Crystal record: Ta7VCr2Rh2 (Cm)

This crystal was modelled from V4CrRh (Cmmm) by replacing 87.5% of the V by Ta in an ordered pattern.

How was it computed?
r2SCAN: meta-GGA DFT (our DFT code), gave the structure
HSE06: hybrid DFT (our DFT code), relaxed for itself
PBEsol: plane-wave DFT (our DFT code), relaxed for itself

Computing times, on virtual CPUs of a shared AMD EPYC server
Method | k-points | One run
r2SCAN (our DFT code) | 7×6×6 | 4.4 min on 1 CPU
r2SCAN (VASP) | 7×6×6 | not given
PBEsol (our DFT code) | 7×6×6 | 2.7 min on 1 CPU
OFR2 (VASP) | 7×6×6 | not given
r2SCAN (our DFT code, second run) | 7×6×6 | 3.2 min on 1 CPU
HSE06 (our DFT code) | 7×6×6 | 2.1 min on 12 CPUs
One run is the wall time to compute the 12-atom cell from scratch, at fixed geometry with those k-points, plus any analysis of its bands, orbitals and charges, which differs between methods.

The properties listed below are for a state with no moment on Cr. HSE06 tends to make a metal's bands too wide and its moments too large, so a GGA is often nearer to measurement. The density of states is a broadened average over interpolated bands, and can be 20% or more from the value at the Fermi level itself.

Where are the atoms?
The crystal is monoclinic, Cm (No. 8), with a = 8.870 Å, b = 8.838 Å, c = 5.337 Å, β = 114.5°. Its sites are Ta 2a (0.828, 0, 0.321), 2a (0.333, 0, 0.324), 2a (0.169, 0, 0.679), 4b (0.421, 0.251, 0.685), 4b (0.081, 0.253, 0.323); V 2a (0.668, 0, 0.669); Cr 2a (0.996, 0, 0.997), 2a (0.502, 0, 0.995); Rh 4b (0.250, 0.254, 0.999).

What is known of its stability?
At 0 K, PBEsol finds no imaginary vibration at the zone centre. Its r2SCAN energy of mixing from V4CrRh and Ta4CrRh in the Cmmm structure is +24 meV/atom.

What does the calculation predict?
Formation energy (eV/atom): r2SCAN gives −0.139, HSE06 gives −0.109, PBEsol gives −0.148
Volume per atom (Å³): r2SCAN gives 15.86, HSE06 gives 15.82, PBEsol gives 15.57
Bulk modulus (GPa): PBEsol gives 235
Density of states within 0.4 eV of E_F (states/eV per atom): r2SCAN gives 0.64, HSE06 gives 0.43, PBEsol gives 0.71
Shear modulus (GPa): PBEsol gives 81
Debye temperature from elasticity (K): PBEsol gives 318

It has no band gap in r2SCAN. It has none in HSE06 either.